W2VReTe8 (Imm2)

W2VReTe8 was modelled from Mo2VReTe8 (Imm2; itself made from MoTe2 by substitution) by replacing Mo by W.

VASP relaxed the cell in r2SCAN+rVV10, with PBE PAW potentials (V_sv, Te, W_sv, Re), a 500 eV cutoff, Gaussian smearing of 0.02 eV. That geometry also served for the hybrid HSE06 (VASP). A copy was also relaxed with rev-vdW-DF2 (VASP).

Computing times, on virtual CPUs of a shared Intel Xeon server
Method | k-points | One run
r2SCAN+rVV10 (VASP) | 7×7×7 | 4.3 min on 16 CPUs
rev-vdW-DF2 (VASP) | 7×7×7 | 3.4 min on 8 CPUs
HSE06 (VASP) | 4×4×4 | 45 min on 16 CPUs
One run is the wall time to compute the 12-atom cell from scratch, at fixed geometry with those k-points, plus any analysis of its bands, orbitals and charges, which differs between methods.

Spin-orbit coupling is left out of the properties listed below, though the crystal holds Re, Te and W.

Property | r2SCAN+rVV10 | HSE06 | rev-vdW-DF2
Band gap (eV) | 0.52 | 0.89 | 0.48
Formation energy (eV/atom) | −0.145 | n/a | −0.105
Volume per atom (Å³) | 25.58 | n/a | 25.17
Harmonic-mean electron mass (m_e) | 1.040 | n/a | 0.920
Harmonic-mean hole mass (m_e) | 1.54 | n/a | 1.68

In r2SCAN+rVV10 the gap is indirect; the valence edge is mainly V d and W d; the conduction edge is mainly Re d and V d.

data_W2VReTe8
_symmetry_space_group_name_H-M 'Imm2'
_symmetry_Int_Tables_number 44
_cell_length_a 3.533
_cell_length_b 28.327
_cell_length_c 6.133
_cell_angle_alpha 90
_cell_angle_beta 90
_cell_angle_gamma 90
loop_
_atom_site_label
_atom_site_fract_x
_atom_site_fract_y
_atom_site_fract_z
V1 0 0 0.669
W1 0 0.2501 0.3332
Te1 0 0.1863 0.6661
Te2 0 0.4379 0.3317
Te3 0 0.3137 0.6667
Te4 0 0.0611 0.3366
Re1 0.5 0 0.1625

V has 6 Te at 2.67 to 2.68 Å; Re has 6 Te at 2.68 to 2.69 Å.